Relaxed structures: PbCdI4

In PbCdI4, every Cd atom was replaced by Mn, Zn or Hg. Each began in the structure of PbCdI4, and the atoms and the lattice relaxed within its symmetry.

PbMnI4 (R-3m), held on the lattice of PbCdI4, spin-polarized, relaxed in PBE+D3(BJ):
{"group": "R-3m", "cell": {"a": 4.367, "c": 41.888}, "sites": [["I", "6c", 0, 0, 0.1296], ["I", "6c", 0, 0, 0.2855], ["Mn", "3b", 0, 0, 0.5], ["Pb", "3a", 0, 0, 0]]}
